Computed properties of Au13Cu2 (P-1)

The starting structure is a calculated one from the Alexandria database (agm003285790).

Method
Structure relaxed by r2SCAN in our DFT code. Also run on that structure: the hybrid HSE06 (our DFT code). Relaxed separately: PBEsol (our DFT code).

Computing times, on virtual CPUs of a shared AMD EPYC server
Method | k-points | One run
r2SCAN (our DFT code) | 6×5×4 | 1.9 min on 2 CPUs
r2SCAN (VASP) | 6×5×4 | not given
PBEsol (our DFT code) | 6×5×4 | 83 s on 2 CPUs
r2SCAN+SOC (our DFT code) | 6×5×4 | 94 s on 8 CPUs
HSE06 (our DFT code) | 6×5×4 | 2.2 min on 12 CPUs
One run is the wall time to compute the 15-atom cell from scratch, at fixed geometry with those k-points, plus any analysis of its bands, orbitals and charges, which differs between methods.

HSE06 tends to make a metal's bands too wide and its moments too large, so a GGA is often nearer to measurement. The density of states is a broadened average over interpolated bands, and can be 20% or more from the value at the Fermi level itself.

Structure
data_Au13Cu2
_symmetry_space_group_name_H-M 'P-1'
_symmetry_Int_Tables_number 2
_cell_length_a 4.99
_cell_length_b 7.062
_cell_length_c 7.574
_cell_angle_alpha 72.29
_cell_angle_beta 83.62
_cell_angle_gamma 89.59
loop_
_atom_site_label
_atom_site_fract_x
_atom_site_fract_y
_atom_site_fract_z
Cu1 0.1329 0.2672 0.201
Au1 0 0 0
Au2 0.0692 0.1312 0.5963
Au3 0.1928 0.399 0.8085
Au4 0.2659 0.5288 0.3956
Au5 0.6675 0.3362 0.0021
Au6 0.6039 0.2046 0.3937
Au7 0.5439 0.0604 0.7988

Properties
Property | Method and value
Formation energy (eV/atom) | r2SCAN gives −0.009, PBEsol gives −0.007
Volume per atom (Å³) | r2SCAN gives 16.84, PBEsol gives 16.36
Bulk modulus (GPa) | PBEsol gives 173
Density of states within 0.4 eV of E_F (states/eV per atom) | r2SCAN gives 0.25, HSE06 gives 0.21, PBEsol gives 0.26
Shear modulus (GPa) | PBEsol gives 22
Debye temperature from elasticity (K) | PBEsol gives 148

It has no band gap in r2SCAN. It has none in HSE06 either. With 8×6×6 k-points in place of 6×5×4, r2SCAN gives a density of states within 0.4 eV of E_F of 0.27 states/eV per atom.

Stability
At 0 K, PBEsol finds no imaginary vibration at the zone centre.